Relaxed structures: Sr4CaTe5

In Sr4CaTe5, every Sr atom was replaced by Ba or Pb. Each began in the structure of Sr4CaTe5, and the atoms and the lattice relaxed within its symmetry.

Sr4CaTe5 (I4/mmm), relaxed in r2SCAN+SOC:
{"group": "I4/mmm", "cell": {"a": 4.703, "c": 33.188}, "sites": [["Ca", "2a", 0, 0, 0], ["Sr", "4e", 0, 0, 0.199], ["Sr", "4e", 0, 0, 0.4012], ["Te", "2b", 0, 0, 0.5], ["Te", "4e", 0, 0, 0.0973], ["Te", "4e", 0, 0, 0.3003]]}

Ba4CaTe5 (I4/mmm), relaxed in PBEsol:
{"group": "I4/mmm", "cell": {"a": 4.845, "c": 34.027}, "sites": [["Ba", "4e", 0, 0, 0.1981], ["Ba", "4e", 0, 0, 0.4023], ["Ca", "2a", 0, 0, 0], ["Te", "2b", 0, 0, 0.5], ["Te", "4e", 0, 0, 0.0945], ["Te", "4e", 0, 0, 0.3001]]}

Ba4CaTe5 (I4/mmm), relaxed in r2SCAN+SOC:
{"group": "I4/mmm", "cell": {"a": 4.926, "c": 34.593}, "sites": [["Ba", "4e", 0, 0, 0.1981], ["Ba", "4e", 0, 0, 0.4025], ["Ca", "2a", 0, 0, 0], ["Te", "2b", 0, 0, 0.5], ["Te", "4e", 0, 0, 0.0943], ["Te", "4e", 0, 0, 0.3003]]}

Pb4CaTe5 (I4/mmm), relaxed in PBEsol:
{"group": "I4/mmm", "cell": {"a": 4.541, "c": 32.113}, "sites": [["Ca", "2a", 0, 0, 0], ["Pb", "4e", 0, 0, 0.1998], ["Pb", "4e", 0, 0, 0.4004], ["Te", "2b", 0, 0, 0.5], ["Te", "4e", 0, 0, 0.0988], ["Te", "4e", 0, 0, 0.3001]]}

Pb4CaTe5 (I4/mmm), relaxed in r2SCAN:
{"group": "I4/mmm", "cell": {"a": 4.604, "c": 32.568}, "sites": [["Ca", "2a", 0, 0, 0], ["Pb", "4e", 0, 0, 0.1998], ["Pb", "4e", 0, 0, 0.4005], ["Te", "2b", 0, 0, 0.5], ["Te", "4e", 0, 0, 0.0985], ["Te", "4e", 0, 0, 0.3]]}

Pb4CaTe5 (I4/mmm), relaxed in r2SCAN+SOC:
{"group": "I4/mmm", "cell": {"a": 4.599, "c": 32.542}, "sites": [["Ca", "2a", 0, 0, 0], ["Pb", "4e", 0, 0, 0.2002], ["Pb", "4e", 0, 0, 0.4005], ["Te", "2b", 0, 0, 0.5], ["Te", "4e", 0, 0, 0.0986], ["Te", "4e", 0, 0, 0.3]]}

Ba4CaTe5 (I4/mmm), held on the lattice of Sr4CaTe5, relaxed in HSE06:
{"group": "I4/mmm", "cell": {"a": 4.697, "c": 33.143}, "sites": [["Ba", "4e", 0, 0, 0.1977], ["Ba", "4e", 0, 0, 0.4016], ["Ca", "2a", 0, 0, 0], ["Te", "2b", 0, 0, 0.5], ["Te", "4e", 0, 0, 0.0944], ["Te", "4e", 0, 0, 0.2996]]}

Ba4CaTe5 (I4/mmm), held on the lattice of Sr4CaTe5, relaxed in PBEsol:
{"group": "I4/mmm", "cell": {"a": 4.635, "c": 32.702}, "sites": [["Ba", "4e", 0, 0, 0.1975], ["Ba", "4e", 0, 0, 0.4014], ["Ca", "2a", 0, 0, 0], ["Te", "2b", 0, 0, 0.5], ["Te", "4e", 0, 0, 0.0943], ["Te", "4e", 0, 0, 0.2993]]}

Ba4CaTe5 (I4/mmm), held on the lattice of Sr4CaTe5, relaxed in r2SCAN:
{"group": "I4/mmm", "cell": {"a": 4.703, "c": 33.188}, "sites": [["Ba", "4e", 0, 0, 0.1976], ["Ba", "4e", 0, 0, 0.4016], ["Ca", "2a", 0, 0, 0], ["Te", "2b", 0, 0, 0.5], ["Te", "4e", 0, 0, 0.0943], ["Te", "4e", 0, 0, 0.2995]]}

Ba4CaTe5 (I4/mmm), held on the lattice of Sr4CaTe5, relaxed in r2SCAN+SOC:
{"group": "I4/mmm", "cell": {"a": 4.703, "c": 33.188}, "sites": [["Ba", "4e", 0, 0, 0.1976], ["Ba", "4e", 0, 0, 0.4016], ["Ca", "2a", 0, 0, 0], ["Te", "2b", 0, 0, 0.5], ["Te", "4e", 0, 0, 0.0943], ["Te", "4e", 0, 0, 0.2995]]}
